Relaxed structures: CsPbGeO3F

In CsPbGeO3F, every Cs atom was replaced by K, Rb or Tl. Each began in the structure of CsPbGeO3F, and the atoms and the lattice relaxed within its symmetry.

KPbGeO3F (P-6m2), unstable to distortion according to a learned potential, relaxed in HSE06 (VASP):
{"group": "P-6m2", "cell": {"a": 5.853, "c": 4.667}, "sites": [["F", "1c", "1/3", "2/3", 0], ["Ge", "1f", "2/3", "1/3", 0.5], ["K", "1a", 0, 0, 0], ["O", "3k", 0.3347, 0.1674, 0.5], ["Pb", "1d", "1/3", "2/3", 0.5]]}

KPbGeO3F (P-6m2), unstable to distortion according to a learned potential, relaxed in PBEsol (GPAW):
{"group": "P-6m2", "cell": {"a": 5.778, "c": 4.635}, "sites": [["F", "1c", "1/3", "2/3", 0], ["Ge", "1f", "2/3", "1/3", 0.5], ["K", "1a", 0, 0, 0], ["O", "3k", 0.3237, 0.1619, 0.5], ["Pb", "1d", "1/3", "2/3", 0.5]]}

KPbGeO3F (P-6m2), unstable to distortion according to a learned potential, relaxed in r2SCAN (VASP):
{"group": "P-6m2", "cell": {"a": 5.801, "c": 4.662}, "sites": [["F", "1c", "1/3", "2/3", 0], ["Ge", "1f", "2/3", "1/3", 0.5], ["K", "1a", 0, 0, 0], ["O", "3k", 0.3295, 0.1647, 0.5], ["Pb", "1d", "1/3", "2/3", 0.5]]}

RbPbGeO3F (P-6m2), unstable to distortion according to a learned potential, relaxed in PBEsol (GPAW):
{"group": "P-6m2", "cell": {"a": 5.822, "c": 4.713}, "sites": [["F", "1c", "1/3", "2/3", 0], ["Ge", "1f", "2/3", "1/3", 0.5], ["O", "3k", 0.3267, 0.1634, 0.5], ["Pb", "1d", "1/3", "2/3", 0.5], ["Rb", "1a", 0, 0, 0]]}

RbPbGeO3F (P-6m2), unstable to distortion according to a learned potential, relaxed in r2SCAN (VASP):
{"group": "P-6m2", "cell": {"a": 5.848, "c": 4.745}, "sites": [["F", "1c", "1/3", "2/3", 0], ["Ge", "1f", "2/3", "1/3", 0.5], ["O", "3k", 0.3325, 0.1663, 0.5], ["Pb", "1d", "1/3", "2/3", 0.5], ["Rb", "1a", 0, 0, 0]]}

TlPbGeO3F (P-6m2), unstable to distortion according to a learned potential, relaxed in PBEsol (GPAW):
{"group": "P-6m2", "cell": {"a": 5.807, "c": 4.662}, "sites": [["F", "1c", "1/3", "2/3", 0], ["Ge", "1f", "2/3", "1/3", 0.5], ["O", "3k", 0.325, 0.1625, 0.5], ["Pb", "1d", "1/3", "2/3", 0.5], ["Tl", "1a", 0, 0, 0]]}

TlPbGeO3F (P-6m2), unstable to distortion according to a learned potential, relaxed in r2SCAN (VASP):
{"group": "P-6m2", "cell": {"a": 5.833, "c": 4.704}, "sites": [["F", "1c", "1/3", "2/3", 0], ["Ge", "1f", "2/3", "1/3", 0.5], ["O", "3k", 0.331, 0.1655, 0.5], ["Pb", "1d", "1/3", "2/3", 0.5], ["Tl", "1a", 0, 0, 0]]}

RbPbGeO3F (P-6m2), held on the lattice of CsPbGeO3F, relaxed in HSE06 (VASP):
{"group": "P-6m2", "cell": {"a": 5.989, "c": 4.855}, "sites": [["F", "1c", "1/3", "2/3", 0], ["Ge", "1f", "2/3", "1/3", 0.5], ["O", "3k", 0.3418, 0.1709, 0.5], ["Pb", "1d", "1/3", "2/3", 0.5], ["Rb", "1a", 0, 0, 0]]}

RbPbGeO3F (P-6m2), held on the lattice of CsPbGeO3F, relaxed in PBEsol (GPAW):
{"group": "P-6m2", "cell": {"a": 5.891, "c": 4.833}, "sites": [["F", "1c", "1/3", "2/3", 0], ["Ge", "1f", "2/3", "1/3", 0.5], ["O", "3k", 0.3299, 0.165, 0.5], ["Pb", "1d", "1/3", "2/3", 0.5], ["Rb", "1a", 0, 0, 0]]}

RbPbGeO3F (P-6m2), held on the lattice of CsPbGeO3F, relaxed in r2SCAN (VASP):
{"group": "P-6m2", "cell": {"a": 5.923, "c": 4.876}, "sites": [["F", "1c", "1/3", "2/3", 0], ["Ge", "1f", "2/3", "1/3", 0.5], ["O", "3k", 0.3358, 0.1679, 0.5], ["Pb", "1d", "1/3", "2/3", 0.5], ["Rb", "1a", 0, 0, 0]]}
